Relaxed structures: MnCoSe2

Sheets with different numbers of (001) layers were taken from layered MnCoSe2, stacked as in the bulk. Each sheet stands free in vacuum, and its atoms and in-plane lattice relaxed.

A sheet of MnCoSe2 (P-4m2), 1 layer, spin-polarized, relaxed in rVV10 (doubtful):
4
Lattice="3.7603 0 0 0 3.7603 0 0 0 15.9413" pbc="T T F"
Se 1.88 0 6.503
Co 0 0 7.971
Mn 1.88 1.88 7.971
Se 0 1.88 9.439

A sheet of MnCoSe2 (P-4m2), 2 layers, spin-polarized, relaxed in rVV10 (doubtful):
8
Lattice="3.7632 0 0 0 3.7632 0 0 0 21.5093" pbc="T T F"
Se 1.882 0 6.492
Co 0 0 7.959
Mn 1.882 1.882 7.958
Se 0 1.882 9.427
Se 1.882 0 12.082
Co 0 0 13.55
Mn 1.882 1.882 13.551
Se 0 1.882 15.018

A sheet of MnCoSe2 (P-4m2), 3 layers, spin-polarized, relaxed in rVV10 (doubtful):
12
Lattice="3.7647 0 0 0 3.7647 0 0 0 27.0773" pbc="T T F"
Se 1.882 0 6.489
Co 0 0 7.955
Mn 1.882 1.882 7.955
Se 0 1.882 9.424
Se 1.882 0 12.07
Co 0 0 13.539
Mn 1.882 1.882 13.539
Se 0 1.882 15.007
Se 1.882 0 17.654
Co 0 0 19.122
Mn 1.882 1.882 19.122
Se 0 1.882 20.588

A sheet of MnCoSe2 (P-4m2), 4 layers, spin-polarized, relaxed in rVV10 (doubtful):
16
Lattice="3.7656 0 0 0 3.7656 0 0 0 32.6452" pbc="T T F"
Se 1.883 0 6.489
Co 0 0 7.955
Mn 1.883 1.883 7.955
Se 0 1.883 9.423
Se 1.883 0 12.068
Co 0 0 13.536
Mn 1.883 1.883 13.536
Se 0 1.883 15.005
Se 1.883 0 17.641
Co 0 0 19.109
Mn 1.883 1.883 19.109
Se 0 1.883 20.578
Se 1.883 0 23.222
Co 0 0 24.69
Mn 1.883 1.883 24.69
Se 0 1.883 26.156
